Monoclinic WMoS3Te from first principles

The starting structure is that of MoS2 (P6_3/mmc), with 1/2 of the Mo replaced by W and 1/4 of the S replaced by Te in one ordered arrangement.

The geometry is from r2SCAN+rVV10 (our DFT code, 500 eV cutoff) under symmetry constraints. Single-point runs followed with the hybrid HSE06 (VASP) and LDA (VASP). Values from rVV10 (our DFT code) follow a separate relaxation.

Computing times, on virtual CPUs of a shared Intel Xeon (Granite Rapids) server
Method | k-points | One run
r2SCAN+rVV10 (our DFT code) | 6×10×3 | 4.3 min on 2 CPUs
rVV10 (our DFT code) | 6×10×3 | 3.4 min on 1 CPU
LDA (VASP) | 6×10×3 | not given
r2SCAN (VASP) | 6×10×3 | not given
HSE06 (VASP) | 3×5×2 | not given
One run is the wall time to compute the 12-atom cell from scratch, at fixed geometry with those k-points, plus any analysis of its bands, orbitals and charges, which differs between methods.

Spin-orbit coupling is left out of the properties listed below, though the crystal holds Te and W. The formation energy's elemental references include the S8 molecule.

Monoclinic, P21/m (No. 11), with a = 5.616 Å, b = 3.256 Å, c = 13.253 Å, β = 92.3°
S 2e (0.098, 1/4, 0.6195), 2e (0.405, 1/4, 0.3855), 2e (0.383, 1/4, 0.1532)
Mo 2e (0.064, 1/4, 0.2676)
Te 2e (0.122, 1/4, 0.8782)
W 2e (0.446, 1/4, 0.7314)

Property | Method and value
Band gap (eV) | r2SCAN+rVV10 gives 0.69, HSE06 gives 1.10, rVV10 gives 0.52, LDA gives 0.57
Formation energy (eV/atom) | r2SCAN+rVV10 gives −0.798, rVV10 gives −0.698
Volume per atom (Å³) | r2SCAN+rVV10 gives 20.18, rVV10 gives 20.74
Bulk modulus (GPa) | rVV10 gives 51
Harmonic-mean hole mass (m_e) | r2SCAN+rVV10 gives 0.98, LDA gives 1.05
Shear modulus (GPa) | rVV10 gives 31
Highest TO phonon at Γ (cm⁻¹) | r2SCAN+rVV10 gives 434, rVV10 gives 408

In r2SCAN+rVV10 the gap is indirect; the valence edge is mainly S p, Mo d and W d.

At 0 K, r2SCAN+rVV10 finds no imaginary vibration at the zone centre.